Relaxed structures: Ru5Al6

In Ru5Al6, one Al atom in 18 (13-fold site) was replaced by Ni or Zn. All runs used one cell of 33 atoms, in which the atoms and the lattice relaxed.

Ru5Al6 (C2/m), relaxed in r2SCAN (our DFT code):
{"group": "C2/m", "cell": {"a": 7.317, "b": 12.48, "c": 4.179, "beta": 124.82}, "sites": [["Al", "4i", 0.2457, 0, 0.7455], ["Al", "8j", 0.2484, 0.1666, 0.2484], ["Ru", "2a", 0, 0, 0], ["Ru", "4g", 0, 0.3385, 0], ["Ru", "4h", 0, 0.1669, 0.5]]}

Ru5Al6 (C2/m), relaxed in PBEsol (our DFT code):
{"group": "C2/m", "cell": {"a": 7.285, "b": 12.469, "c": 4.168, "beta": 124.88}, "sites": [["Al", "4i", 0.2451, 0.5, 0.2452], ["Al", "8j", 0.2472, 0.3348, 0.7472], ["Ru", "2a", 0, 0, 0], ["Ru", "4g", 0, 0.3345, 0], ["Ru", "4h", 0, 0.164, 0.5]]}

Ru5Al6 (C2/m), relaxed in BEEF-vdW (VASP):
{"group": "C2/m", "cell": {"a": 7.371, "b": 12.6, "c": 4.215, "beta": 124.88}, "sites": [["Al", "4i", 0.2499, 0, 0.7501], ["Al", "8j", 0.2494, 0.3342, 0.7494], ["Ru", "2a", 0, 0, 0], ["Ru", "4g", 0, 0.3371, 0], ["Ru", "4h", 0, 0.1659, 0.5]]}

Ru5Al6 (C2/m), relaxed in HSE06 (our DFT code):
{"group": "C2/m", "cell": {"a": 7.299, "b": 12.441, "c": 4.162, "beta": 124.69}, "sites": [["Al", "4i", 0.2362, 0, 0.7353], ["Al", "8j", 0.2441, 0.1679, 0.244], ["Ru", "2a", 0, 0, 0], ["Ru", "4g", 0, 0.3424, 0], ["Ru", "4h", 0, 0.1697, 0.5]]}

Ni substituting for Al (13-fold site) in Ru5Al6 (C2/m), 1 in 18, relaxed in r2SCAN (our DFT code):
33
Lattice="-2.0896 -2.9777 6.2329 2.0928 2.9836 6.2369 -8.3706 5.9655 0.0007" pbc="T T T"
Ru -2.062 -0.004 2.061
Ru -2.078 2.964 2.081
Ru 0.004 0.021 4.092
Al -2.097 -1.473 4.172
Ru -4.187 -0.011 4.202
Al -6.281 1.51 4.154
Al -2.094 1.476 4.187
Ru -8.385 3.016 4.164
Ru -4.175 2.975 4.166
Ru 0.007 2.963 4.169
Al -6.274 4.468 4.157
Al -2.092 4.474 4.185
Ru -4.188 5.971 4.214
Al -6.272 7.449 4.164
Al -8.376 1.521 6.234
Al -4.175 1.493 6.249
Al 0.003 1.457 6.226
Ru -6.29 2.986 6.238
Ru -2.065 2.984 6.249
Al -4.186 4.442 6.237
Al -8.391 4.517 6.236
Ru -2.101 -2.95 6.25
Al -4.152 -1.457 6.265
Ni -2.096 -1.445 8.268
Ru -0.029 -0.002 8.299
Al -6.276 1.501 8.312
Al -2.104 1.46 8.295
Ru -8.393 3.015 8.301
Ru -4.187 2.977 8.314
Al -6.279 4.483 8.311
Al -2.08 4.461 8.32
Ru -4.169 5.966 8.253
Al -6.264 7.427 8.261

Ni substituting for Al (13-fold site) in Ru5Al6 (C2/m), 1 in 18, relaxed in PBEsol (our DFT code):
33
Lattice="-2.086 -2.9655 6.2216 2.0865 2.9667 6.2224 -8.3525 5.9375 0.0003" pbc="T T T"
Al -4.177 4.431 2.05
Al -4.166 1.495 2.058
Ru -2.071 2.95 2.117
Ru 0.003 0.013 4.052
Al -2.092 -1.445 4.178
Al -2.088 1.443 4.193
Al -6.267 1.48 4.168
Ru 0.004 2.95 4.183
Ru -8.369 3.001 4.18
Ru -4.165 2.961 4.18
Al -6.262 4.47 4.166
Al -2.088 4.476 4.197
Ru -4.178 5.939 4.158
Al -6.263 7.389 4.175
Ru -2.099 -2.933 6.238
Al -4.175 1.448 6.234
Al 0.009 1.41 6.212
Ru -6.28 2.977 6.225
Ru -2.058 2.963 6.236
Al -8.386 4.533 6.227
Al -4.174 4.465 6.224
Al -4.186 7.396 6.22
Al -4.136 -1.408 6.254
Ni -2.092 -1.427 8.245
Al -6.255 7.371 8.223
Ru -0.029 -0.007 8.321
Al -2.099 1.423 8.258
Ru -8.376 2.995 8.256
Ru -4.179 2.958 8.271
Ru 0.026 2.961 8.253
Al -6.268 4.479 8.277
Ru -4.166 5.934 8.28
Ru -2.092 2.957 10.376

Ni substituting for Al (13-fold site) in Ru5Al6 (C2/m), 1 in 18, relaxed in BEEF-vdW (VASP):
33
Lattice="-2.1092 -2.9994 6.2897 2.1104 3.007 6.2937 -8.4452 6.0107 0.0029" pbc="T T T"
Ru -2.107 2.992 2.116
Al -4.225 4.501 2.086
Ru 0.004 0.016 4.131
Al -2.115 -1.47 4.222
Ru -4.226 -0.008 4.227
Al -6.338 1.509 4.205
Al -2.109 1.473 4.231
Ru -8.46 3.036 4.213
Ru -4.212 2.997 4.214
Ru 0.004 2.994 4.22
Al -6.331 4.515 4.206
Al -2.112 4.524 4.238
Ru -4.225 6.015 4.237
Al -6.333 7.492 4.212
Ru -2.122 -2.979 6.3
Al -4.187 -1.446 6.325
Al 0.004 1.448 6.283
Al -4.218 1.486 6.307
Ru -6.346 3.014 6.294
Ru -2.084 3.003 6.305
Al -4.22 4.5 6.295
Al -8.474 4.57 6.297
Al -4.229 7.514 6.294
Ni -2.115 -1.44 8.329
Ru -4.21 6.012 8.346
Al -6.32 7.484 8.334
Ru -0.019 0.003 8.39
Al -2.124 1.456 8.362
Ru -8.461 3.034 8.365
Ru -4.225 3.001 8.38
Ru 0.021 2.999 8.363
Al -6.334 4.528 8.378
Al -2.104 4.509 8.382

Ni substituting for Al (13-fold site) in Ru5Al6 (C2/m), 1 in 18, relaxed in HSE06 (our DFT code):
33
Lattice="-2.0792 -2.9835 6.2046 2.081 2.9929 6.2097 -8.3248 5.9796 0.0033" pbc="T T T"
Al -2.004 1.443 0.041
Ru -2.054 -0.005 2.109
Al -8.306 4.5 2.074
Ru -6.26 6 2.103
Ru 0.005 0.037 4.139
Al -6.243 1.539 4.12
Ru -4.16 2.988 4.118
Al -6.245 4.45 4.134
Al -2.081 4.456 4.127
Ru -4.163 -0.017 4.247
Al -2.086 1.524 4.153
Ru -4.17 5.991 4.254
Al -0.047 1.54 6.199
Al -8.308 1.582 6.21
Al -4.127 1.568 6.221
Ru -6.251 2.989 6.214
Ru -2.057 3.046 6.219
Al -4.179 4.403 6.213
Al -8.377 4.45 6.211
Ru -6.254 8.926 6.226
Ni -2.085 -1.469 8.221
Ru -4.162 -0.014 8.21
Ru -0.021 0.006 8.195
Ru -4.141 5.986 8.167
Al -6.24 1.541 8.302
Al -2.099 1.49 8.255
Ru -4.164 2.994 8.314
Al -2.07 4.436 8.325
Al -6.243 4.466 8.291
Ru -2.075 -0.008 10.3
Al -8.323 4.525 10.295
Ru -6.252 6.006 10.323
Al -0.004 1.471 10.357

Zn substituting for Al (13-fold site) in Ru5Al6 (C2/m), 1 in 18, relaxed in r2SCAN (our DFT code):
33
Lattice="-2.0909 -2.9975 6.2327 2.0908 3.01 6.2387 -8.3585 6.0041 0.0061" pbc="T T T"
Ru -2.082 -0.001 2.075
Al -2.093 -1.501 4.165
Ru -4.183 0.001 4.225
Ru -0.003 0.003 4.186
Al -6.27 1.515 4.161
Al -2.093 1.506 4.165
Ru -8.359 3.008 4.159
Ru -4.179 3.005 4.164
Ru 0.001 2.997 4.167
Al -6.268 4.499 4.16
Al -2.087 4.499 4.171
Ru -4.173 6.006 4.226
Al -6.263 7.504 4.177
Al -8.361 1.53 6.236
Al -4.181 1.526 6.246
Al 0.005 1.504 6.238
Ru -6.272 3.01 6.238
Ru -2.085 2.998 6.245
Al -8.356 4.51 6.231
Al -4.178 4.483 6.241
Al -0.007 4.492 6.246
Zn -2.094 -1.45 8.251
Ru -4.195 0.011 8.268
Al -6.27 1.521 8.318
Al -2.091 1.518 8.327
Ru -8.365 3.015 8.314
Ru -4.181 3.015 8.32
Al -6.268 4.506 8.319
Al -2.085 4.497 8.323
Ru -8.354 6.012 8.282
Ru -4.169 6.011 8.258
Al -6.265 7.505 8.304
Ru -0.004 0.012 12.465

Zn substituting for Al (13-fold site) in Ru5Al6 (C2/m), 1 in 18, relaxed in PBEsol (our DFT code):
33
Lattice="-2.086 -2.9802 6.2268 2.0848 2.9912 6.2317 -8.3411 5.9711 0.0061" pbc="T T T"
Al -4.168 1.507 2.064
Ru -2.098 2.99 2.082
Al -4.172 4.466 2.061
Ru -0.003 0.005 4.134
Al -2.087 -1.465 4.177
Ru -4.173 0.001 4.171
Al -6.257 1.48 4.177
Al -2.089 1.473 4.18
Ru -8.343 2.994 4.19
Ru -4.171 2.99 4.193
Ru 0.002 2.977 4.197
Al -6.257 4.503 4.173
Al -2.083 4.497 4.184
Ru -4.166 5.971 4.171
Al -6.251 7.434 4.192
Al -4.172 -1.45 6.235
Al 0.004 1.443 6.233
Al -4.174 1.467 6.238
Ru -6.261 2.996 6.231
Ru -2.079 2.984 6.239
Al -8.344 4.537 6.226
Al -4.169 4.511 6.235
Al -4.172 7.438 6.234
Zn -2.09 -1.424 8.233
Al -2.087 1.476 8.298
Ru -8.35 3 8.268
Ru -4.172 2.996 8.278
Ru 0.007 2.991 8.269
Al -6.256 4.505 8.293
Ru -8.337 5.976 8.322
Ru -4.164 5.977 8.3
Al -6.254 7.437 8.276
Ru -0.005 0.011 12.453

Zn substituting for Al (13-fold site) in Ru5Al6 (C2/m), 1 in 18, relaxed in BEEF-vdW (VASP):
33
Lattice="-2.1104 -3.0174 6.2928 2.1099 3.0327 6.3001 -8.4378 6.0483 0.0077" pbc="T T T"
Al -2.117 1.516 0.009
Al -2.111 -1.497 4.217
Ru -0.003 0.005 4.216
Al -6.329 1.512 4.216
Al -2.113 1.506 4.214
Ru -8.436 3.031 4.215
Ru -4.22 3.029 4.219
Ru 0 3.022 4.224
Al -6.329 4.548 4.213
Al -2.108 4.546 4.225
Al -6.324 7.546 4.224
Ru -4.222 0.003 4.25
Ru -4.213 6.05 4.252
Al -4.222 1.516 6.306
Al 0.002 1.493 6.3
Ru -6.33 3.036 6.299
Ru -2.106 3.02 6.306
Al -4.216 4.542 6.304
Al -8.436 4.566 6.295
Al -4.215 7.565 6.304
Ru -6.331 9.068 6.294
Zn -2.115 -1.439 8.309
Ru -4.246 0.019 8.365
Al -6.333 1.523 8.389
Al -2.112 1.514 8.4
Ru -8.44 3.036 8.38
Ru -4.22 3.038 8.39
Ru 0.002 3.03 8.383
Al -2.109 4.544 8.395
Al -6.325 4.552 8.392
Ru -8.42 6.062 8.38
Ru -4.211 6.056 8.36
Al -6.322 7.555 8.381

Zn substituting for Al (13-fold site) in Ru5Al6 (C2/m), 1 in 18, relaxed in HSE06 (our DFT code):
33
Lattice="-2.0838 -3.0036 6.2096 2.0848 3.0154 6.2156 -8.323 6.0092 0.005" pbc="T T T"
Ru -2.088 -0.005 2.119
Al -8.322 4.551 2.101
Ru -6.234 6.007 2.119
Al -6.242 1.545 4.126
Al -2.081 1.544 4.125
Ru -4.163 3.008 4.109
Al -6.24 4.465 4.127
Al -2.081 4.474 4.128
Ru -4.168 0.001 4.276
Ru -0.001 0.001 4.259
Ru -4.156 6.017 4.274
Al -8.309 1.593 6.213
Al -4.155 1.599 6.222
Al -0.011 1.59 6.215
Ru -6.242 3.013 6.216
Ru -2.08 3.013 6.219
Al -8.336 4.425 6.212
Al -4.164 4.422 6.218
Al 0.011 4.414 6.223
Ru -6.238 8.98 6.205
Zn -2.083 -1.486 8.222
Ru -4.191 0.013 8.167
Ru -8.299 6.025 8.177
Ru -4.152 6.019 8.167
Al -6.243 1.552 8.31
Al -2.081 1.554 8.31
Ru -4.162 3.021 8.33
Al -6.239 4.475 8.309
Al -2.078 4.471 8.316
Ru -2.088 0.011 10.311
Al 0.001 1.47 10.349
Al -8.327 4.554 10.322
Ru -6.233 6.019 10.316
